Relaxed structures: Ba3Sr3As4P2

In Ba3Sr3As4P2, every Ba atom was replaced by Mg or Ca. Each began in the structure of Ba3Sr3As4P2, and the atoms and the lattice relaxed within its symmetry.

Ba3Sr3As4P2 (P-62m), relaxed in LDA (GPAW):
{"group": "P-62m", "cell": {"a": 8.254, "c": 6.255}, "sites": [["As", "4h", "1/3", "2/3", 0.3019], ["Ba", "3f", 0, 0.3562, 0], ["P", "2e", 0, 0, 0.1832], ["Sr", "3g", 0, 0.6982, 0.5]]}

Mg3Sr3As4P2 (P-62m), unstable to distortion according to a learned potential, relaxed in LDA (GPAW) (doubtful: the cells may differ in a second way, such as a distortion that only some of them made, so their differences needn't come from the stated change):
{"group": "P-62m", "cell": {"a": 7.448, "c": 5.917}, "sites": [["As", "4h", "1/3", "2/3", 0.2152], ["Mg", "3f", 0, 0.3303, 0], ["P", "2e", 0, 0, 0.1932], ["Sr", "3g", 0, 0.6793, 0.5]]}

Ca3Sr3As4P2 (P-62m), relaxed in LDA (GPAW):
{"group": "P-62m", "cell": {"a": 7.891, "c": 5.824}, "sites": [["As", "4h", "1/3", "2/3", 0.2215], ["Ca", "3f", 0, 0.3326, 0], ["P", "2e", 0, 0, 0.1961], ["Sr", "3g", 0, 0.6784, 0.5]]}

Ca3Sr3As4P2 (P-62m), held on the lattice of Ba3Sr3As4P2, relaxed in LDA (GPAW):
{"group": "P-62m", "cell": {"a": 8.243, "c": 6.273}, "sites": [["As", "4h", "1/3", "2/3", 0.286], ["Ca", "3f", 0, 0.3418, 0], ["P", "2e", 0, 0, 0.1818], ["Sr", "3g", 0, 0.6926, 0.5]]}
